Trigonal SnReS4 from first principles

This crystal was modelled from ZrMoS4 (R3m; itself made from MoS2 by substitution) by replacing Zr by Sn, then replacing Mo by Re.

Method
r2SCAN+D3(BJ): meta-GGA DFT (our DFT code), gave the structure
HSE06+D3(BJ): hybrid DFT (our DFT code), relaxed for itself
rVV10: plane-wave DFT (VASP), relaxed for itself
vdW-DF3-opt1: plane-wave DFT (Quantum ESPRESSO), relaxed for itself

Computing times, on virtual CPUs of a shared AMD EPYC server
Method | k-points | One run
r2SCAN+D3(BJ) (our DFT code) | 12×12×12 | 1.7 min on 1 CPU
r2SCAN+D3(BJ) (VASP) | 12×12×12 | not given
rVV10 (VASP) | 12×12×12 | not given
vdW-DF3-opt1 (Quantum ESPRESSO) | 12×12×12 | not given
r2SCAN+rVV10 (our DFT code) | 12×12×12 | 70 s on 1 CPU
HSE06+D3(BJ) (our DFT code) | 11×11×11 | 54 s on 16 CPUs
One run is the wall time to compute the 6-atom cell from scratch, at fixed geometry with those k-points, plus any analysis of its bands, orbitals and charges, which differs between methods.

The formation energy's elemental references include the S8 molecule. HSE06+D3(BJ) (our DFT code): In tests on layered crystals, this functional made a layer's own lattice about 1% too small, and put the layers about 3% too close. HSE06+D3(BJ) tends to make a metal's bands too wide and its moments too large, so a GGA is often nearer to measurement. vdW-DF3-opt1 is a nonlocal van der Waals functional of the third generation, whose exchange and kernel were fitted together to molecular dimers. The density of states is a broadened average over interpolated bands, and can be 20% or more from the value at the Fermi level itself.

Structure
data_SnReS4
_symmetry_space_group_name_H-M 'R3m'
_symmetry_Int_Tables_number 160
_cell_length_a 3.416
_cell_length_b 3.416
_cell_length_c 35.923
_cell_angle_alpha 90
_cell_angle_beta 90
_cell_angle_gamma 120
loop_
_atom_site_label
_atom_site_fract_x
_atom_site_fract_y
_atom_site_fract_z
S1 0 0 0.295
S2 0 0 0.373
S3 0 0 0.7877
S4 0 0 0.8781
Sn1 0 0 0.4996
Re1 0 0 0.0007

Properties
Property | r2SCAN+D3(BJ) | HSE06+D3(BJ) | rVV10 | vdW-DF3-opt1
Formation energy (eV/atom) | −0.301 | −0.303 | −0.236 | −0.294
Volume per atom (Å³) | 20.17 | 18.99 | 20.78 | 19.74
Density of states at E_F (states/eV per atom) | 0.34 | 0.25 | 0.41 | 0.40

It has no band gap in r2SCAN+D3(BJ). It has none in HSE06+D3(BJ) either.